Crystal record: Na9Si4 (Cmcm)

This crystal was derived from Na9Sn4 (Cmcm) by replacing Sn by Si.

Method
We optimised the atoms and lattice with plane-wave r2SCAN, keeping the symmetry. For comparison we relaxed it with PBEsol and the machine-learned potential PET-OMat-S.

Computing times, on virtual CPUs of a shared Intel Xeon (Granite Rapids) server
Method | k-points | One run
r2SCAN | 7×7×1 | 2.2 min on 2 CPUs
PBEsol | 7×7×1 | 82 s on 1 CPU
PET-OMat-S | n/a | under 1 s on 1 CPU
One run is the wall time to compute the 26-atom cell from scratch, at fixed geometry with those k-points, plus any analysis of its bands, orbitals and charges, which differs between methods.

To within 0.02 Å, the relaxed crystal has the higher symmetry P63/mmc. In a test of crystals so near a higher symmetry, about one in twenty had stopped over 1 meV per atom short of its minimum. The density of states is a broadened average over interpolated bands, and can be 20% or more from the value at the Fermi level itself.

Structure
data_Na9Si4
_symmetry_space_group_name_H-M 'Cmcm'
_symmetry_Int_Tables_number 63
_cell_length_a 5.117
_cell_length_b 8.862
_cell_length_c 26.937
_cell_angle_alpha 90
_cell_angle_beta 90
_cell_angle_gamma 90
loop_
_atom_site_label
_atom_site_fract_x
_atom_site_fract_y
_atom_site_fract_z
Na1 0 0.1668 0.75
Na2 0 0.1666 0.0955
Na3 0 0.4999 0.1831
Na4 0 0.1668 0.6337
Na5 0 0.1667 0.5166
Si1 0 0.1665 0.2068
Si2 0 0.5 0.0446

Properties
Property | r2SCAN | PBEsol | PET-OMat-S
Formation energy (eV/atom) | 0.028 | 0.068 | 0.073
Volume per atom (Å³) | 23.49 | 23.50 | 24.33
Bulk modulus (GPa) | n/a | n/a | 20
Density of states within 0.4 eV of E_F (states/eV per atom) | 0.28 | 0.27 | n/a

It has no band gap in r2SCAN, and the states at the Fermi level are mainly Si p.

Stability
At 0 K, PET-OMat-S finds no imaginary vibration at the zone centre. In r2SCAN it is unstable against its elements.